Relaxed structures: LiH2AsOF6

One point defect at a time was put into LiH2AsOF6: H vacancy; Li vacancy; F vacancy (site 1 of 2). The perfect cell has 44 atoms. Its lattice was held, and the atoms relaxed.

LiH2AsOF6 (Imma), relaxed in r2SCAN:
{"group": "Imma", "cell": {"a": 7.408, "b": 10.492, "c": 6.132}, "sites": [["As", "4a", 0, 0, 0], ["F", "8h", 0, 0.0293, 0.2777], ["F", "16j", 0.1663, 0.1157, 0.965], ["H", "8h", 0, 0.1766, 0.4859], ["Li", "4d", 0.25, 0.25, 0.75], ["O", "4e", 0, 0.25, 0.582]]}

LiH2AsOF6 (Imma), relaxed in PBEsol:
{"group": "Imma", "cell": {"a": 7.504, "b": 10.552, "c": 6.209}, "sites": [["As", "4a", 0, 0, 0], ["F", "8h", 0, 0.0332, 0.2751], ["F", "16j", 0.1653, 0.1152, 0.9611], ["H", "8h", 0, 0.1764, 0.4811], ["Li", "4d", 0.25, 0.25, 0.75], ["O", "4e", 0, 0.25, 0.5778]]}

LiH2AsOF6 (Imma), relaxed in r2SCAN+rVV10:
{"group": "Imma", "cell": {"a": 7.323, "b": 10.431, "c": 6.024}, "sites": [["As", "4a", 0, 0, 0], ["F", "8h", 0, 0.0256, 0.2836], ["F", "16j", 0.1681, 0.1167, 0.9695], ["H", "8h", 0, 0.176, 0.4831], ["Li", "4d", 0.25, 0.25, 0.75], ["O", "4e", 0, 0.25, 0.5807]]}

A neutral H vacancy in LiH2AsOF6 (Imma), 44-atom cell, spin-polarized, relaxed in r2SCAN:
43
Lattice="-3.7038 -5.2459 -3.0662 3.7038 -5.2459 -3.0662 3.7038 -5.2459 9.1985" pbc="T T T"
O 0 -7.684 -3.716
F -2.474 -6.471 -3.316
F 2.474 -6.471 -3.316
H 0 -7.155 -2.889
F 0 -10.181 -1.668
F 0 -5.601 -1.694
Li 1.854 -13.107 -1.504
F 3.704 -5.585 -1.384
F -1.23 -4.031 -0.256
F 1.23 -4.031 -0.256
F 1.234 -11.707 -0.18
H 3.704 -8.603 -0.068
As 0 -10.487 0.02
H 3.704 -7.064 -0.024
As 0 -5.239 0.003
F -1.232 -6.443 0.249
F 1.232 -6.443 0.249
F 1.234 -9.277 0.255
O 3.704 -7.85 0.543
F 3.704 -10.767 1.353
Li 1.85 -7.862 1.562
F 0 -4.88 1.693
O 0 -7.861 2.589
F 2.473 -9.287 2.89
F 4.934 -9.287 2.89
F 2.47 -6.461 2.886
As 3.704 -10.506 3.06
F 2.473 -11.729 3.245
F 4.934 -11.729 3.245
H 0 -8.632 3.177
H 0 -7.091 3.179
F 2.47 -4.031 3.321
F 0 -10.178 4.422
F 3.704 -10.258 4.779
F 3.704 -5.556 4.794
H 3.704 -8.66 5.97
H 3.704 -7.117 5.96
F 1.233 -9.292 6.344
F 6.174 -9.292 6.344
O 3.704 -7.885 6.554
Li 1.931 -7.893 7.621
Li 5.477 -7.893 7.621
As 3.704 -5.258 9.188

A neutral H vacancy in LiH2AsOF6 (Imma), 44-atom cell, spin-polarized, relaxed in PBEsol:
43
Lattice="-3.7522 -5.2762 -3.1047 3.7522 -5.2762 -3.1047 3.7522 -5.2762 9.3142" pbc="T T T"
O 0 -7.646 -3.791
F -2.515 -6.496 -3.383
F 2.515 -6.496 -3.383
H 0 -7.069 -2.978
F 0 -5.665 -1.701
F 0 -10.235 -1.648
Li 1.882 -13.188 -1.52
F 3.752 -5.656 -1.417
F -1.238 -4.056 -0.28
F 1.238 -4.056 -0.28
F 1.244 -11.797 -0.178
H 3.752 -8.661 -0.091
H 3.752 -7.108 -0.049
As 0 -5.266 0.004
F 1.242 -9.359 0.303
F -1.24 -6.474 0.274
F 1.24 -6.474 0.274
O 3.752 -7.901 0.53
F 3.752 -10.858 1.373
Li 1.871 -7.911 1.585
F 0 -4.868 1.699
O 0 -7.909 2.648
F 2.515 -9.352 2.916
F 4.99 -9.352 2.916
F 2.508 -6.521 2.927
As 3.752 -10.578 3.091
As 3.752 -5.297 3.148
H 0 -7.128 3.243
F 2.512 -11.804 3.283
F 4.993 -11.804 3.283
H 0 -8.683 3.251
F 2.51 -4.082 3.408
F 0 -10.183 4.497
F 3.752 -10.317 4.824
F 3.752 -5.65 4.863
H 3.752 -8.722 6.032
H 3.752 -7.163 5.999
F 1.243 -9.346 6.453
F 6.261 -9.346 6.453
O 3.752 -7.932 6.614
Li 1.961 -7.925 7.712
Li 5.543 -7.925 7.712
As 3.752 -5.281 9.306

A neutral H vacancy in LiH2AsOF6 (Imma), 44-atom cell, spin-polarized, relaxed in r2SCAN+rVV10:
43
Lattice="-3.6615 -5.2157 -3.012 3.6615 -5.2157 -3.012 3.6615 -5.2157 9.036" pbc="T T T"
O 0 -7.661 -3.639
F -2.433 -6.447 -3.219
F 2.433 -6.447 -3.219
H 0 -7.142 -2.804
F 0 -10.146 -1.683
F 0 -5.53 -1.697
Li 1.831 -13.034 -1.479
F 3.661 -5.503 -1.318
F 1.233 -11.644 -0.164
F -1.229 -3.995 -0.222
F 1.229 -3.995 -0.222
H 3.661 -8.559 -0.089
As 0 -10.42 0.009
H 3.661 -7.016 -0.041
As 0 -5.208 0.006
As 0 -0.012 -0.006
F 1.233 -9.206 0.218
F -1.231 -6.418 0.219
F 1.231 -6.418 0.219
O 3.661 -7.806 0.522
F 3.661 -10.671 1.298
Li 1.83 -7.818 1.533
F 0 -4.891 1.702
O 0 -7.818 2.552
F 2.429 -6.428 2.848
F 2.432 -9.223 2.866
F 4.891 -9.223 2.866
As 3.661 -10.445 3.009
H 0 -8.592 3.138
H 0 -7.047 3.141
F 2.432 -11.671 3.166
F 4.891 -11.671 3.166
F 2.428 -3.991 3.23
F 0 -10.168 4.311
F 3.661 -10.234 4.73
F 3.661 -5.484 4.733
H 3.661 -8.613 5.849
H 3.661 -7.066 5.841
F 1.232 -9.226 6.202
F 6.091 -9.226 6.202
O 3.661 -7.837 6.432
Li 1.908 -7.848 7.488
Li 5.415 -7.848 7.488

A neutral Li vacancy in LiH2AsOF6 (Imma), 44-atom cell, spin-polarized, relaxed in r2SCAN:
43
Lattice="-3.7038 -5.2459 -3.0662 3.7038 -5.2459 -3.0662 3.7038 -5.2459 9.1985" pbc="T T T"
O 0.021 -7.795 -3.427
H 0.751 -8.443 -3.326
F -2.498 -6.482 -3.336
F 2.457 -6.441 -3.18
As 3.698 -5.243 -3.063
H 0.254 -7.008 -2.888
F 0.006 -10.171 -1.69
F -0.04 -5.558 -1.71
Li 1.847 -2.621 -1.529
F 3.801 -5.517 -1.353
F 1.196 -4.012 -0.253
F 1.228 -11.706 -0.214
F -1.261 -4.019 -0.228
H 3.698 -8.601 -0.131
H 3.705 -7.059 -0.091
As -0.032 -5.223 -0.001
F 1.23 -9.274 0.235
F -1.249 -6.447 0.235
F 1.207 -6.432 0.21
O 3.692 -7.845 0.478
F 3.699 -10.832 1.375
Li 1.848 -7.866 1.537
Li 5.553 -7.866 1.537
F -0.009 -4.9 1.699
O -0.001 -7.886 2.595
F 4.94 -9.285 2.836
F 2.462 -6.457 2.838
F 2.485 -9.299 2.864
As 3.724 -10.509 3.074
As 3.698 -5.243 3.07
H -0.014 -8.673 3.164
H -0.006 -7.13 3.204
F 2.496 -11.719 3.328
F 4.953 -11.712 3.3
F 2.464 -4.025 3.287
F -0.11 -10.213 4.426
F 3.735 -10.173 4.783
F 3.686 -5.56 4.763
H 3.443 -8.726 5.957
F 1.235 -9.29 6.253
F 6.19 -9.249 6.409
H 2.935 -7.298 6.405
O 3.671 -7.939 6.499

A neutral Li vacancy in LiH2AsOF6 (Imma), 44-atom cell, spin-polarized, relaxed in PBEsol:
43
Lattice="-3.7522 -5.2762 -3.1047 3.7522 -5.2762 -3.1047 3.7522 -5.2762 9.3142" pbc="T T T"
H 0.749 -8.422 -3.368
O -0.037 -7.824 -3.43
F -2.526 -6.497 -3.418
F 2.511 -6.473 -3.31
As 3.746 -5.273 -3.101
H 0.123 -7.065 -2.808
F 0.002 -10.208 -1.694
F -0.048 -5.651 -1.693
Li 1.87 -2.635 -1.548
F 3.818 -5.65 -1.389
F 1.173 -4.036 -0.259
F 1.24 -11.772 -0.234
H 3.731 -8.663 -0.215
H 3.749 -7.098 -0.195
F -1.304 -4.064 -0.249
As -0.057 -5.25 0.015
F 1.234 -9.323 0.252
F -1.271 -6.491 0.282
F 1.195 -6.456 0.276
O 3.731 -7.889 0.396
F 3.785 -10.946 1.39
Li 1.871 -7.912 1.555
Li 5.619 -7.912 1.554
F -0.045 -4.879 1.722
O 0.009 -7.934 2.716
F 2.545 -9.367 2.835
F 5.012 -9.332 2.829
F 2.506 -6.501 2.859
As 3.798 -10.573 3.097
As 3.746 -5.274 3.108
H -0.009 -8.725 3.307
H 0.008 -7.16 3.327
F 2.5 -4.052 3.345
F 2.567 -11.786 3.373
F 5.044 -11.759 3.362
F -0.078 -10.172 4.502
F 3.789 -10.171 4.805
F 3.738 -5.616 4.805
H 3.62 -8.757 5.92
F 1.229 -9.349 6.423
F 6.266 -9.325 6.531
O 3.778 -7.999 6.543
H 2.993 -7.401 6.48

A neutral F vacancy (site 1 of 2) in LiH2AsOF6 (Imma), 44-atom cell, spin-polarized, relaxed in r2SCAN:
43
Lattice="-3.7038 -5.2459 -3.0662 3.7038 -5.2459 -3.0662 3.7038 -5.2459 9.1985" pbc="T T T"
As 0 -10.483 -6.091
O 0 -7.804 -3.576
F -2.475 -6.455 -3.227
F 2.475 -6.455 -3.227
H 0 -8.569 -2.989
H 0 -7.031 -2.99
F 0 -5.495 -1.704
F 3.704 -5.53 -1.312
F 1.283 -11.78 -0.225
H 3.704 -7.178 -0.178
F -1.235 -4.004 -0.189
F 1.235 -4.004 -0.189
H 3.704 -8.704 -0.033
As 0 -5.226 0.006
F 1.276 -9.25 0.175
F -1.237 -6.434 0.194
F 1.237 -6.434 0.194
O 3.704 -7.884 0.485
F 3.704 -10.83 1.367
Li 1.844 -7.891 1.517
F 0 -4.947 1.709
O 0 -7.905 2.529
F 2.47 -9.3 2.845
F 4.938 -9.3 2.845
F 2.421 -6.534 2.841
As 3.704 -10.504 3.064
H 0 -8.678 3.113
H 0 -7.14 3.124
As 3.704 -5.277 3.05
F 2.428 -4.005 3.241
F 2.471 -11.718 3.293
F 4.936 -11.718 3.293
F 0 -10.192 4.47
Li 1.831 -13.081 4.599
Li 1.86 -2.645 4.583
F 3.704 -10.189 4.769
F 3.704 -5.555 4.75
H 3.704 -7.092 6.031
H 3.704 -8.631 6.053
F 1.233 -9.272 6.385
F 6.175 -9.272 6.385
O 3.704 -7.853 6.632
Li 1.873 -7.835 7.665

A neutral F vacancy (site 1 of 2) in LiH2AsOF6 (Imma), 44-atom cell, spin-polarized, relaxed in PBEsol:
43
Lattice="-3.7522 -5.2762 -3.1047 3.7522 -5.2762 -3.1047 3.7522 -5.2762 9.3142" pbc="T T T"
As 0 -10.542 -6.162
O 0 -7.831 -3.618
F -2.515 -6.488 -3.282
F 2.515 -6.488 -3.282
H 0 -8.616 -3.041
H 0 -7.063 -3.005
F 0 -5.56 -1.717
F 3.752 -5.597 -1.336
F 1.299 -11.861 -0.242
H 3.752 -7.197 -0.197
F -1.244 -4.025 -0.218
F 1.244 -4.025 -0.218
H 3.752 -8.741 -0.08
As 0 -5.251 0.001
F 1.288 -9.316 0.21
F -1.246 -6.462 0.212
F 1.246 -6.462 0.212
O 3.752 -7.923 0.463
F 3.752 -10.931 1.401
Li 1.868 -7.94 1.534
F 0 -4.932 1.711
O 0 -7.95 2.584
F 2.509 -9.36 2.861
F 4.995 -9.36 2.861
F 2.454 -6.585 2.862
As 3.752 -10.566 3.102
As 3.752 -5.327 3.125
H 0 -8.725 3.185
H 0 -7.172 3.182
F 2.464 -4.04 3.315
F 2.51 -11.782 3.354
F 4.995 -11.782 3.354
F 0 -10.212 4.548
Li 1.847 -13.145 4.65
Li 1.884 -2.664 4.639
F 3.752 -10.213 4.814
F 3.752 -5.646 4.833
H 3.752 -8.69 6.108
H 3.752 -7.136 6.072
F 1.242 -9.329 6.492
F 6.263 -9.329 6.492
O 3.752 -7.9 6.691
Li 1.905 -7.869 7.754

A neutral F vacancy (site 1 of 2) in LiH2AsOF6 (Imma), 44-atom cell, spin-polarized, relaxed in r2SCAN+rVV10:
43
Lattice="-3.6615 -5.2157 -3.012 3.6615 -5.2157 -3.012 3.6615 -5.2157 9.036" pbc="T T T"
As 0 -10.419 -5.968
O 0 -7.758 -3.487
F -2.434 -6.428 -3.121
F 2.434 -6.428 -3.121
H 0 -8.518 -2.893
H 0 -6.977 -2.909
F 0 -5.417 -1.707
F 3.661 -5.448 -1.234
F 1.282 -11.728 -0.205
H 3.661 -7.128 -0.199
H 3.661 -8.659 -0.065
F -1.234 -3.972 -0.147
F 1.234 -3.972 -0.147
As 0 -5.198 0.01
F 1.272 -9.189 0.107
F -1.237 -6.412 0.158
F 1.237 -6.412 0.158
O 3.661 -7.841 0.457
F 3.661 -10.748 1.308
Li 1.821 -7.855 1.473
F 0 -4.972 1.718
O 0 -7.871 2.477
F 2.428 -9.241 2.806
F 4.895 -9.241 2.806
F 2.38 -6.513 2.807
As 3.661 -10.446 3.007
As 3.661 -5.252 2.966
H 0 -8.647 3.058
H 0 -7.105 3.072
F 2.389 -3.973 3.119
F 2.43 -11.662 3.219
F 4.893 -11.662 3.219
F 0 -10.178 4.369
Li 1.811 -13.005 4.534
Li 5.512 -13.005 4.534
Li 1.84 -2.639 4.485
F 3.661 -10.153 4.715
F 3.661 -5.476 4.675
H 3.661 -8.578 5.936
H 3.661 -7.036 5.922
F 1.232 -9.205 6.254
F 6.091 -9.205 6.254
O 3.661 -7.802 6.518
